Computed properties of Mg2HgGe (Fm-3m)

The starting structure is a calculated one from the Alexandria database (agm002159697).

We optimised the atoms and lattice with plane-wave r2SCAN in VASP, keeping the symmetry. For comparison we relaxed it with PBEsol (VASP), the machine-learned potential PET-MAD-S 1.6 and LDA (GPAW).

Computing times, on virtual CPUs of a shared Intel Xeon server
Method | k-points | One run
r2SCAN (VASP) | 7×7×7 | not given
r2SCAN (GPAW) | 7×7×7 | 70 s on 2 CPUs
PBEsol (VASP) | 7×7×7 | not given
LDA (GPAW) | 7×7×7 | 25 s on 2 CPUs
r2SCAN+D3(BJ) (GPAW) | 7×7×7 | 79 s on 2 CPUs
B1WC (VASP) | 3×3×3 | not given
HSE06 (VASP) | 3×3×3 | not given
PET-MAD-S 1.6 | n/a | under 1 s on 1 CPU
One run is the wall time to compute the 4-atom cell from scratch, at fixed geometry with those k-points, plus any analysis of its bands, orbitals and charges, which differs between methods. Semilocal runs correct the energies, forces and stresses of B1WC (VASP) and HSE06 (VASP) for a coarse k-mesh, and a single run's time leaves them out.

The crystal is cubic (Fm-3m). Its primitive cell in extended XYZ format, in Å:
4
Lattice="0 3.411 3.411 3.411 0 3.411 3.411 3.411 0" pbc="T T T"
Mg 1.706 1.706 1.706
Mg 5.117 5.117 5.117
Ge 3.411 3.411 3.411
Hg 0 0 0

At 0 K, r2SCAN finds no imaginary vibration at the zone centre.

Property | r2SCAN | PBEsol | PET-MAD-S 1.6 | LDA
Formation energy (eV/atom) | −0.150 | −0.225 | −0.141 | −0.235
Volume per atom (Å³) | 19.84 | 19.68 | 19.61 | 19.04
Bulk modulus (GPa) | n/a | 61 | 60 | 65
Shear modulus (GPa) | n/a | 34 | 10 | 35
Debye temperature from elasticity (K) | n/a | 275 | 154 | 279
Highest TO phonon at Γ (cm⁻¹) | 198 | 200 | 201 | 204

It has no band gap in r2SCAN. It has none in HSE06 either. VdW-DF2 in the program VASP disagrees on the volume per atom, giving 22.27 Å³.